Computed properties of ZrSnSe2Te2 (Pm)

The starting structure is that of ZrSSe (P3m1), with S replaced by Te and half of the Zr replaced by Sn in one ordered arrangement.

PBE+D3(BJ): plane-wave DFT (VASP), gave the structure

Computing times, on virtual CPUs of a shared server
Method | k-points | One run
PBE+D3(BJ) (VASP) | 6×10×6 | 4.1 min on 1 CPU
r2SCAN (VASP) | 6×10×6 | 9 min on 2 CPUs
One run is the wall time to compute the 6-atom cell from scratch, at fixed geometry with those k-points, plus any analysis of its bands, orbitals and charges, which differs between methods.

The density of states is a broadened average over interpolated bands, and can be 20% or more from the value at the Fermi level itself.

The crystal is monoclinic (Pm). Its primitive cell in fractional coordinates:
a, b, c = 6.437, 3.814, 6.983 Å; α, β, γ = 90°, 89.43°, 90°
Se 0.7443 0 0.3272
Se 0.7513 0.5 0.8385
Zr 0.9485 0.5 0.5034
Sn 0.015 0 0.9885
Te 0.2727 0.5 0.201
Te 0.2683 0 0.6414

Formation energy (eV/atom): PBE+D3(BJ) gives −0.632
Volume per atom (Å³): PBE+D3(BJ) gives 28.57
Density of states at E_F (states/eV per atom): PBE+D3(BJ) gives 0.29

It has no band gap in PBE+D3(BJ).